Crystal record: La4AgAuCu2Se8 (P2)

This crystal was built from La2AuCuSe4 (Pc; itself made from NdCuSe2 by substitution) by replacing 50% of the Au by Ag in an ordered pattern.

Structure relaxed by PBEsol in the program Quantum ESPRESSO. Also run on that structure: the hybrid HSE06 (VASP). Relaxed separately: the machine-learned potential SevenNet-0.

Computing times, on virtual CPUs of a shared server
Method | k-points | One run
PBEsol (Quantum ESPRESSO) | 4×3×3 | 9.2 min on 8 CPUs
r2SCAN+D4 (VASP) | 4×3×3 | not given
HSE06 (VASP) | 2×2×2 | not given
SevenNet-0 | n/a | 1.1 s on 1 CPU
One run is the wall time to compute the 16-atom cell from scratch, at fixed geometry with those k-points, plus any analysis of its bands, orbitals and charges, which differs between methods.

{"space_group": "P2 (No. 3)", "abc_angstrom": [7.576, 6.426, 7.676], "angles": [90, 90.22, 90], "sites": [["Cu", "1d", 0.5, 0.9676, 0.5], ["Cu", "1c", 0.5, 0.9668, 0], ["Se", "1a", 0, 0.419, 0], ["Se", "1b", 0, 0.4281, 0.5], ["Se", "1d", 0.5, 0.594, 0.5], ["Se", "1c", 0.5, 0.5915, 0], ["Se", "2e", 0.1771, 0.8738, 0.2515], ["Se", "2e", 0.6436, 0.1151, 0.2511], ["La", "2e", 0.2088, 0.6785, 0.7531], ["La", "2e", 0.29, 0.33, 0.25], ["Ag", "1b", 0, 0.0288, 0.5], ["Au", "1a", 0, 0.0094, 0]]}

Property | Method and value
Band gap (eV) | PBEsol gives 0.94, HSE06 gives 1.74
Formation energy (eV/atom) | PBEsol gives −1.298, SevenNet-0 gives −1.313
Volume per atom (Å³) | PBEsol gives 23.36, SevenNet-0 gives 25.27
Harmonic-mean electron mass (m_e) | PBEsol gives 0.384
Harmonic-mean hole mass (m_e) | PBEsol gives 0.85

In PBEsol the gap is direct. PBEsol in the program GPAW has no result, as it didn't converge within the allowed steps.

At 0 K, SevenNet-0 finds a vibration that is very soft or unstable.